Trigonal Pb5Zr3Sn2O15 from first principles

This crystal was derived from Pb5Zr3Ti2O15 (R3m) by replacing Ti by Sn.

We optimised the atoms and lattice with plane-wave PBE in VASP, keeping the symmetry. For comparison we relaxed it with the machine-learned potential MACE-MPA-0.

Computing times, on virtual CPUs of a shared server
Method | k-points | One run
PBE (VASP) | 5×5×5 | 3.9 min on 8 CPUs
MACE-MPA-0 | n/a | under 1 s on 1 CPU
One run is the wall time to compute the 25-atom cell from scratch, at fixed geometry with those k-points, plus any analysis of its bands, orbitals and charges, which differs between methods.

Spin-orbit coupling is left out of the properties listed below, though the crystal holds Pb.

data_Pb5Zr3Sn2O15
_symmetry_space_group_name_H-M 'R3m'
_symmetry_Int_Tables_number 160
_cell_length_a 5.902
_cell_length_b 5.902
_cell_length_c 36.743
_cell_angle_alpha 90
_cell_angle_beta 90
_cell_angle_gamma 120
loop_
_atom_site_label
_atom_site_fract_x
_atom_site_fract_y
_atom_site_fract_z
O1 0.1582 0.3165 0.2336
O2 0.3517 0.1758 0.1682
O3 0.0135 0.5068 0.1015
O4 0.1599 0.3198 0.0342
O5 0.0158 0.5079 0.3005
Sn1 0 0 0.1957
Sn2 0 0 0.7959
Zr1 0 0 0.3954
Zr2 0 0 0.9948
Zr3 0 0 0.5944
Pb1 0 0 0.285
Pb2 0 0 0.8845
Pb3 0 0 0.4852
Pb4 0 0 0.0854
Pb5 0 0 0.685

Zr has 6 O at 2.05 to 2.18 Å; Sn has 6 O at 2.05 to 2.16 Å; Pb has 3 O at 2.43 to 2.49 Å.

At 0 K, MACE-MPA-0 finds it unstable, with imaginary vibration at the zone centre (down to 58i cm⁻¹).

Property | PBE | MACE-MPA-0
Band gap (eV) | 2.65 | n/a
Formation energy (eV/atom) | −2.064 | −2.172
Volume per atom (Å³) | 14.78 | 14.96
Bulk modulus (GPa) | n/a | 112
Harmonic-mean electron mass (m_e) | 0.671 | n/a

In PBE the gap is direct; the valence edge is mainly O p.